Cubic La6In2NO from first principles

La6In2NO was built from La6Al2NO (Fm-3m) by replacing Al by In.

PBEsol: plane-wave DFT (VASP), gave the structure
PET-OMAD-S: machine-learned potential, relaxed for itself

Computing times, on virtual CPUs of a shared Intel Xeon server
Method | k-points | One run
PBEsol (VASP) | 6×6×6 | 3.4 min on 4 CPUs
r2SCAN (VASP) | 6×6×6 | 3.9 min on 4 CPUs
r2SCAN-L (VASP) | 6×6×6 | 12 min on 8 CPUs
HSE06 (VASP) | 6×6×6 | 36 min on 16 CPUs
PET-OMAD-S | n/a | under 1 s on 1 CPU
One run is the wall time to compute the 10-atom cell from scratch, at fixed geometry with those k-points, plus any analysis of its bands, orbitals and charges, which differs between methods. HSE06 (VASP) takes its exact exchange from every second k-point along each axis.

The thermal expansion is from quasi-harmonic theory to first order, for the perfect crystal. Against 85 measured crystals, PBEsol's mean coefficient was typically 8% off in insulators and 12% in metals, mostly too low, and one time in ten a quarter off or more. The phonons were computed in supercells, with k-meshes of their own and a smearing of 0.3 eV. The learned potential's expansion is only a rough guide: typically 10% off PBEsol's, and at times a third or more. A metal's electrons add a small part, which the learned potential leaves out. The heat capacity is that of harmonic phonons and any free electrons at the static lattice, with the work of expansion. Against 97 measured crystals, PBEsol's heat capacity was typically 1.5% off, and one time in ten 5% or more. The k-mesh alone can make changes of about 3% in the density of states, so its trend here is hardly resolved.

The crystal is cubic (Fm-3m). Its primitive cell in JSON:
{"lattice_angstrom": [[0.0, 5.0362, 5.0362], [5.0362, 0.0, 5.0362], [5.0362, 5.0362, 0.0]], "species": ["N", "O", "In", "In", "La", "La", "La", "La", "La", "La"], "fractional": [[0.5, 0.5, 0.5], [0.0, 0.0, 0.0], [0.25, 0.25, 0.25], [0.75, 0.75, 0.75], [0.7481, 0.2519, 0.2519], [0.2519, 0.7481, 0.7481], [0.2519, 0.7481, 0.2519], [0.7481, 0.2519, 0.7481], [0.2519, 0.2519, 0.7481], [0.7481, 0.7481, 0.2519]]}

Property | Method and value
Formation energy (eV/atom) | PBEsol gives −1.240
Volume per atom (Å³) | PBEsol gives 25.55, PET-OMAD-S gives 26.05
Mean linear thermal expansion coefficient at 300 K (10⁻⁶/K) | PBEsol gives 9.22, PET-OMAD-S gives 10.09
Heat capacity at constant pressure at 300 K (J/(K·mol of atoms)) | PBEsol gives 24.3, PET-OMAD-S gives 24.3

It has no band gap in PBEsol, and the states at the Fermi level are mainly La d. It has none in HSE06 either. LDA in the program GPAW has no result, as it didn't converge within the allowed steps.

At 0 K, PBEsol finds no imaginary vibration at the zone centre.